Relaxed structures: GeSnBr2I2

A uniaxial stress strained GeSnBr2I2 along [1-100]. Positive strain is tensile. The atoms and the rest of the lattice relaxed, so that the only stress is the imposed one.

GeSnBr2I2 (R3m), -2.4% uniaxial strain along [1-100], relaxed in rev-vdW-DF2 (VASP):
{"group": "Cm", "cell": {"a": 7.191, "b": 4.285, "c": 13.593, "beta": 99.66}, "sites": [["Br", "2a", 0.1253, 0, 0.3798], ["Br", "2a", 0.295, 0, 0.8627], ["Ge", "2a", 0.4961, 0, 0.4936], ["I", "2a", 0.2084, 0.5, 0.1441], ["I", "2a", 0.3765, 0.5, 0.6261], ["Sn", "2a", 0.4987, 0.5, 0.9937]]}

GeSnBr2I2 (R3m), -1.2% uniaxial strain along [1-100], relaxed in rev-vdW-DF2 (VASP):
{"group": "Cm", "cell": {"a": 7.28, "b": 4.268, "c": 13.564, "beta": 100.07}, "sites": [["Br", "2a", 0.2087, 0.5, 0.137], ["Br", "2a", 0.374, 0.5, 0.62], ["Ge", "2a", 0.0033, 0.5, 0.5065], ["I", "2a", 0.1241, 0, 0.3741], ["I", "2a", 0.2882, 0, 0.8561], ["Sn", "2a", 0.0017, 0, 0.0064]]}

GeSnBr2I2 (R3m), +1.2% uniaxial strain along [1-100], relaxed in rev-vdW-DF2 (VASP):
{"group": "Cm", "cell": {"a": 7.457, "b": 4.241, "c": 13.492, "beta": 100.83}, "sites": [["Br", "2a", 0.1271, 0, 0.3804], ["Br", "2a", 0.2844, 0, 0.8636], ["Ge", "2a", 0.4997, 0, 0.4934], ["I", "2a", 0.2169, 0.5, 0.1436], ["I", "2a", 0.3746, 0.5, 0.6256], ["Sn", "2a", 0.4972, 0.5, 0.9935]]}

GeSnBr2I2 (R3m), +2.4% uniaxial strain along [1-100], relaxed in rev-vdW-DF2 (VASP):
{"group": "Cm", "cell": {"a": 7.545, "b": 4.229, "c": 13.451, "beta": 101.16}, "sites": [["Br", "2a", 0.1276, 0, 0.3806], ["Br", "2a", 0.2808, 0, 0.8639], ["Ge", "2a", 0.0032, 0.5, 0.4933], ["I", "2a", 0.2184, 0.5, 0.1434], ["I", "2a", 0.374, 0.5, 0.6254], ["Sn", "2a", 0.496, 0.5, 0.9934]]}

GeSnBr2I2 (R3m), +2.4% uniaxial strain along [1-100], other dimensions held, relaxed in rev-vdW-DF2 (VASP):
{"group": "Cm", "cell": {"a": 7.545, "b": 4.254, "c": 13.541, "beta": 100.7}, "sites": [["Br", "2a", 0.2161, 0.5, 0.1347], ["Br", "2a", 0.3719, 0.5, 0.6183], ["Ge", "2a", 0.497, 0, 0.5068], ["I", "2a", 0.1276, 0, 0.3757], ["I", "2a", 0.2839, 0, 0.8579], ["Sn", "2a", 0.0034, 0, 0.0065]]}
